Crystal record: BaCa8As6 (R-3)

BaCa8As6 was derived from BaSr8As6 (R-3) by replacing Sr by Ca.

Our DFT code relaxed the cell in PBEsol, with our DFT code's soft PAW datasets, plane waves to 420 eV, Gaussian smearing of 0.02 eV. A copy was also relaxed with r2SCAN (GPAW).

Computing times, on virtual CPUs of a shared Intel Xeon server
Method | k-points | One run
PBEsol (our DFT code) | 4×4×4 | 88 s on 1 CPU
r2SCAN (GPAW) | 4×4×4 | not given
One run is the wall time to compute the 15-atom cell from scratch, at fixed geometry with those k-points, plus any analysis of its bands, orbitals and charges, which differs between methods.

The crystal is trigonal (R-3). Its primitive cell in extended XYZ format, in Å:
15
Lattice="4.1473 2.3944 7.3065 -4.1473 2.3944 7.3065 0 -4.7889 7.3065" pbc="T T T"
As -1.311 2.409 9.029
As 1.311 -2.409 12.89
As 2.742 -0.069 9.029
As -2.742 0.069 12.89
As -1.431 -2.34 9.029
As 1.431 2.34 12.89
Ca 0 0 14.633
Ca 0 0 7.286
Ca -1.352 2.409 12.075
Ca 1.352 -2.409 9.845
Ca 2.762 -0.034 12.075
Ca -2.762 0.034 9.845
Ca -1.41 -2.375 12.075
Ca 1.41 2.375 9.845
Ba 0 0 0

At 0 K, PBEsol finds no imaginary vibration at the zone centre.

Property | PBEsol | r2SCAN
Band gap (eV) | 1.29 | 1.76
Formation energy (eV/atom) | −1.142 | n/a
Volume per atom (Å³) | 29.02 | 30.20
Mean static permittivity | 16.4 | n/a
Bulk modulus (GPa) | 38 | n/a
Harmonic-mean electron mass (m_e) | 0.691 | n/a
Harmonic-mean hole mass (m_e) | 0.47 | n/a
Mean electronic permittivity | 7.89 | n/a
Shear modulus (GPa) | 19 | n/a
Debye temperature from elasticity (K) | 255 | n/a

In PBEsol the gap is indirect; the valence edge is mainly As p. OptPBE-vdW in the program VASP has no result, as it relaxes the parent to another structure. r2SCAN in our DFT code has no result, as it relaxes the parent to another structure.